Computed properties of Si2P2O (Cmc21)

Si2P2O was derived from Ge2P2O (Cmc21; itself made from Si2N2O by substitution) by replacing Ge by Si.

Method
GPAW relaxed the cell in PBEsol, with GPAW's PBE PAW data sets, plane waves to 800 eV, Gaussian smearing of 0.02 eV. That geometry also served for the hybrid PBEsol0 (VASP) and mBJ (VASP). A copy was also relaxed with the machine-learned potential SevenNet-l3i5.

Computing times, on virtual CPUs of a shared server
Method | k-points | One run
PBEsol (GPAW) | 5×5×4 | 2.6 min on 2 CPUs
mBJ (VASP) | 5×5×4 | not given
PBEsol0 (VASP) | 3×3×2 | not given
SevenNet-l3i5 | n/a | under 1 s on 1 CPU
One run is the wall time to compute the 10-atom cell from scratch, at fixed geometry with those k-points, plus any analysis of its bands, orbitals and charges, which differs between methods.

The PBEsol0 k-mesh misses a band edge, which was reached by a step of 0.32 eV along the PBEsol bands. The formation energy's elemental references include orthorhombic P. In PBEsol, the conduction edge lies off the points of symmetry and was only roughly located, which at times puts the electron mass 10% or more off. In PBEsol, the valence edge lies off the points of symmetry and was only roughly located, which at times puts the hole mass 10% or more off.

Structure
The crystal is orthorhombic (Cmc21). Its primitive cell in extended XYZ format, in Å:
10
Lattice="5.0224 -3.0919 0 5.0224 3.0919 0 0 0 5.8055" pbc="T T T"
O 5.022 1.511 4.751
O 5.022 -1.511 1.849
P 6.607 1.964 2.046
P 3.438 -1.964 4.949
P 6.607 -1.964 4.949
P 3.438 1.964 2.046
Si 6.545 2.058 4.308
Si 3.5 -2.058 1.405
Si 6.545 -2.058 1.405
Si 3.5 2.058 4.308

Si has 1 O at 1.68 and 3 P at 2.22 to 2.26 Å.

Properties
Property | Method and value
Band gap (eV) | PBEsol gives 1.21, PBEsol0 gives 2.72, mBJ gives 2.00
Formation energy (eV/atom) | PBEsol gives −0.783, SevenNet-l3i5 gives −0.758
Volume per atom (Å³) | PBEsol gives 18.03, SevenNet-l3i5 gives 18.24
Bulk modulus (GPa) | SevenNet-l3i5 gives 29
Harmonic-mean electron mass (m_e) | PBEsol gives 0.408, mBJ gives 0.465
Harmonic-mean hole mass (m_e) | PBEsol gives 0.68, mBJ gives 0.82

In PBEsol the gap is indirect; the valence edge is mainly P p.

Stability
At 0 K, PBEsol in the program VASP finds no imaginary vibration at the zone centre.